Relaxed structures: MgZnF4

One point defect at a time was put into strained MgZnF4: Mg vacancy; Zn vacancy; H interstitial. The perfect cell has 24 atoms. Its lattice was held, and the atoms relaxed.

MgZnF4 (Cmmm), under -2% of biaxial strain in the (001) plane ({001} on the underlying tetragonal axes), relaxed in PBE (GPAW):
{"group": "Cmmm", "cell": {"a": 6.568, "b": 6.591, "c": 3.186}, "sites": [["F", "4g", 0.1922, 0.5, 0], ["F", "4j", 0, 0.1999, 0.5], ["Mg", "2c", 0, 0.5, 0.5], ["Zn", "2a", 0, 0, 0]]}

A neutral Mg vacancy in MgZnF4 (Cmmm), under -2% of biaxial strain in the (001) plane ({001} on the underlying tetragonal axes), 24-atom cell, spin-polarized, relaxed in PBE (GPAW):
{"group": "Immm", "cell": {"a": 6.568, "b": 6.591, "c": 12.745}, "sites": [["F", "4g", 0, 0.3022, 0], ["F", "4h", 0, 0.3114, 0.5], ["F", "8l", 0, 0.3025, 0.2535], ["F", "8m", 0.1907, 0, 0.126], ["F", "8m", 0.2103, 0, 0.3662], ["Mg", "2a", 0, 0, 0], ["Mg", "4i", 0, 0, 0.2546], ["Zn", "4j", 0, 0.5, 0.126], ["Zn", "4j", 0, 0.5, 0.3771]]}

A neutral Zn vacancy in MgZnF4 (Cmmm), under -2% of biaxial strain in the (001) plane ({001} on the underlying tetragonal axes), 24-atom cell, spin-polarized, relaxed in PBE (GPAW):
{"group": "Immm", "cell": {"a": 6.568, "b": 6.591, "c": 12.745}, "sites": [["F", "4e", 0.1646, 0.5, 0.5], ["F", "4f", 0.1948, 0.5, 0], ["F", "8l", 0, 0.1939, 0.3711], ["F", "8l", 0, 0.2035, 0.1329], ["F", "8m", 0.1935, 0.5, 0.2484], ["Mg", "4j", 0, 0.5, 0.1234], ["Mg", "4j", 0, 0.5, 0.3668], ["Zn", "2c", 0, 0, 0.5], ["Zn", "4i", 0, 0, 0.2429]]}

A neutral H interstitial in MgZnF4 (Cmmm), under -2% of biaxial strain in the (001) plane ({001} on the underlying tetragonal axes), 24-atom cell, spin-polarized, relaxed in PBE (GPAW):
{"group": "C2", "cell": {"a": 9.305, "b": 12.745, "c": 6.568, "beta": 134.9}, "sites": [["F", "4c", 0.0461, 0.6263, 0.7942], ["F", "4c", 0.0461, 0.8786, 0.7942], ["F", "4c", 0.055, 0.3784, 0.8198], ["F", "4c", 0.055, 0.1265, 0.8198], ["F", "4c", 0.2098, 0.2525, 0.6459], ["F", "4c", 0.2446, 0.7525, 0.69], ["F", "4c", 0.2449, 0.0056, 0.6868], ["F", "4c", 0.2449, 0.4993, 0.6868], ["H", "2a", 0, 0.7523, 0], ["Mg", "4c", 0.2445, 0.1269, 0.4871], ["Mg", "4c", 0.2445, 0.3779, 0.4871], ["Zn", "4c", 0.2461, 0.7524, 0.001], ["Zn", "4c", 0.25, 0.0024, 0]]}
